Crystal record: Pt3NiZn (Cmcm)

The starting structure is a calculated one from the Alexandria database (agm005812722).

How was it computed?
The geometry is from r2SCAN (VASP, 450 eV cutoff) under symmetry constraints. Single-point runs followed with optPBE-vdW (VASP). Values from PBEsol (VASP) follow a separate relaxation.

Computing times, on virtual CPUs of a shared Intel Xeon server
Method | k-points | One run
r2SCAN (VASP) | 8×8×8 | not given
r2SCAN (GPAW) | 8×8×8 | 29 min on 8 CPUs
PBEsol (VASP) | 8×8×8 | not given
optPBE-vdW (VASP) | 8×8×8 | not given
One run is the wall time to compute the 10-atom cell from scratch, at fixed geometry with those k-points, plus any analysis of its bands, orbitals and charges, which differs between methods.

r2SCAN tends to overstate a metal's moments. optPBE-vdW is a nonlocal van der Waals functional whose exchange was fitted to molecular dimers. The density of states is a broadened average over interpolated bands, and can be 20% or more from the value at the Fermi level itself. The spins were started parallel.

Where are the atoms?
Orthorhombic, Cmcm (No. 63), with a = 3.905 Å, b = 18.326 Å, c = 3.915 Å
Ni 4c (0, 0.1522, 3/4)
Zn 4c (0, 0.6520, 1/4)
Pt 4c (0, 0.4433, 1/4), 4c (0, 0.2502, 1/4), 4c (0, 0.0555, 1/4)

What does the calculation predict?
Property | r2SCAN | PBEsol | optPBE-vdW
Formation energy (eV/atom) | −0.324 | −0.265 | n/a
Spin moment per atom (μB) | 0.28 | 0.18 | 0.19
Volume per atom (Å³) | 14.01 | 13.71 | n/a
Density of states at E_F (states/eV per atom) | 0.57 | 0.93 | 0.91

It has no band gap in r2SCAN, and the states at the Fermi level are mainly Pt d and Ni d.